Relaxed structures: TiZrPTe2

Sheets with different numbers of (0001) layers were taken from layered TiZrPTe2, stacked as in the bulk. Each sheet stands free in vacuum, and its atoms and in-plane lattice relaxed.

TiZrPTe2 (R3m), relaxed in LDA (CP2K):
{"group": "R3m", "cell": {"a": 3.681, "c": 28.395}, "sites": [["P", "3a", 0, 0, 0.0041], ["Te", "3a", 0, 0, 0.2187], ["Te", "3a", 0, 0, 0.7765], ["Ti", "3a", 0, 0, 0.3812], ["Zr", "3a", 0, 0, 0.6195]]}

A sheet of TiZrPTe2 (R3m), 1 layer, relaxed in PBE+D3(BJ) (VASP):
5
Lattice="3.6874 0 0 -1.8437 3.1933 0 0 0 19.4493" pbc="T T F"
Te 1.844 1.064 6.481
Zr 0 2.129 8.435
P 0 0 9.91
Ti 1.844 1.064 11.175
Te 0 2.129 12.973

A sheet of TiZrPTe2 (R3m), 1 layer, relaxed in LDA (CP2K):
5
Lattice="3.6712 0 0 -1.8356 3.1794 0 0 0 19.4493" pbc="T T F"
Te 1.836 1.06 6.531
Zr 0 2.12 8.454
P 0 0 9.909
Ti 1.836 1.06 11.156
Te 0 2.12 12.925

A sheet of TiZrPTe2 (R3m), 2 layers, relaxed in PBE+D3(BJ) (VASP):
10
Lattice="3.6875 0 0 -1.8438 3.1935 0 0 0 28.8331" pbc="T T F"
Te 1.844 1.064 6.469
Zr 0 2.129 8.427
P 0 0 9.899
Ti 1.844 1.064 11.164
Te 0 2.129 12.941
Te 0 0 15.89
Zr 1.844 1.064 17.829
P 0 2.129 19.31
Ti 0 0 20.568
Te 1.844 1.064 22.372

A sheet of TiZrPTe2 (R3m), 2 layers, relaxed in LDA (CP2K):
10
Lattice="3.6742 0 0 -1.8371 3.182 0 0 0 28.8331" pbc="T T F"
Te 1.837 1.061 6.481
Zr 0 2.121 8.406
P 0 0 9.858
Ti 1.837 1.061 11.108
Te 0 2.121 12.866
Te 0 0 15.97
Zr 1.837 1.061 17.885
P 0 2.121 19.346
Ti 0 0 20.588
Te 1.837 1.061 22.361
